Relaxed structures: TiO2

One point defect at a time was put into TiO2: O vacancy; Ti vacancy; Li interstitial. The perfect cell has 24 atoms. Its lattice was held, and the atoms relaxed.

A neutral O vacancy in TiO2 (Pbcn), 24-atom cell, relaxed in r2SCAN (VASP):
23
Lattice="-4.5498 0 -4.9088 4.5498 0 -4.9088 4.5498 -5.5154 0" pbc="T T T"
Ti 2.258 -3.712 -8.586
Ti 0.116 -0.769 -8.509
O 1.199 -2.14 -7.795
O 5.576 -4.864 -7.736
O 3.329 -3.398 -6.999
O -1.064 -0.643 -6.962
Ti 2.214 -1.821 -6.174
Ti 4.491 -4.533 -6.067
O 1.239 -3.439 -5.326
O 5.789 -3.406 -5.323
O -3.534 -0.693 -5.301
O 1.036 -0.663 -5.298
O 3.508 -4.867 -4.478
O 8.026 -4.922 -4.53
O -1.223 -2.123 -4.513
Ti 2.285 -3.675 -3.702
Ti 0.017 -0.973 -3.664
O 1.293 -2.102 -2.889
O 5.586 -4.881 -2.849
O 3.347 -3.384 -2.097
O -1.024 -0.682 -2.044
Ti 4.526 -4.576 -1.247
Ti 2.294 -1.813 -1.213

A neutral Ti vacancy in TiO2 (Pbcn), 24-atom cell, spin-polarized, relaxed in r2SCAN (VASP):
23
Lattice="-4.5498 0 -4.9088 4.5498 0 -4.9088 4.5498 -5.5154 0" pbc="T T T"
Ti 2.206 -3.671 -8.711
Ti 0 -0.968 -8.59
O 5.615 -4.867 -7.778
O 1.236 -2.082 -7.761
O -1.062 -0.575 -7
O 3.217 -3.428 -6.898
Ti 4.578 -4.559 -6.141
Ti 2.275 -1.798 -6.136
O 1.333 -3.428 -5.374
O 0.975 -0.656 -5.394
O 5.701 -3.437 -5.266
O -3.488 -0.575 -5.272
O 3.477 -4.885 -4.52
O 8.034 -4.867 -4.494
O 3.314 -2.082 -4.511
O -1.074 -2.235 -4.247
Ti 0 -0.834 -3.682
Ti 2.344 -3.671 -3.561
O 1.074 -2.235 -3.116
O 5.623 -4.885 -2.843
O 3.399 -3.437 -2.098
O -0.975 -0.656 -1.969
Ti 4.521 -4.559 -1.222

A neutral Li interstitial in TiO2 (Pbcn), 24-atom cell, spin-polarized, relaxed in r2SCAN (VASP):
25
Lattice="-4.5498 0 -4.9088 4.5498 0 -4.9088 4.5498 -5.5154 0" pbc="T T T"
Ti 2.272 -3.64 -8.555
Ti 0 -0.933 -8.59
O 5.618 -4.872 -7.793
O 1.228 -2.099 -7.76
O 3.319 -3.461 -6.929
O -1.063 -0.643 -6.938
Ti 4.716 -4.608 -6.155
Li 2.275 -4.865 -6.136
Ti 2.275 -1.86 -6.136
O 1.23 -3.461 -5.343
O 5.803 -3.392 -5.296
O -3.486 -0.643 -5.334
O 1.061 -0.649 -5.304
O 3.501 -4.839 -4.557
O 8.031 -4.872 -4.479
O -1.213 -2.098 -4.495
O 3.322 -2.099 -4.511
Ti 2.278 -3.64 -3.716
Ti 0 -0.907 -3.682
O 1.213 -2.098 -2.868
O 5.599 -4.839 -2.807
O 3.296 -3.392 -2.067
O -1.061 -0.649 -2.059
Ti 4.384 -4.608 -1.208
Ti 2.275 -1.892 -1.227

A neutral Li interstitial in TiO2 (Pbcn), 24-atom cell, spin-polarized, relaxed in PBEsol (VASP):
25
Lattice="-4.5412 0 -4.8858 4.5412 0 -4.8858 4.5412 -5.4979 0" pbc="T T T"
Ti 0 -0.933 -8.55
Ti 2.268 -3.63 -8.514
O 5.607 -4.855 -7.762
O 1.229 -2.089 -7.728
O 3.319 -3.449 -6.897
O -1.058 -0.646 -6.904
Li 2.271 -4.851 -6.107
Ti 4.709 -4.594 -6.128
Ti 2.271 -1.853 -6.107
O 1.222 -3.449 -5.318
O 5.792 -3.385 -5.272
O -3.484 -0.646 -5.31
O 1.06 -0.649 -5.281
O 8.017 -4.855 -4.452
O 3.496 -4.817 -4.533
O -1.213 -2.086 -4.471
O 3.312 -2.089 -4.487
Ti 2.273 -3.63 -3.701
Ti 0 -0.906 -3.664
O 1.213 -2.086 -2.858
O 5.586 -4.817 -2.795
O 3.29 -3.385 -2.057
O -1.06 -0.649 -2.047
Ti 4.374 -4.594 -1.201
Ti 2.271 -1.887 -1.221
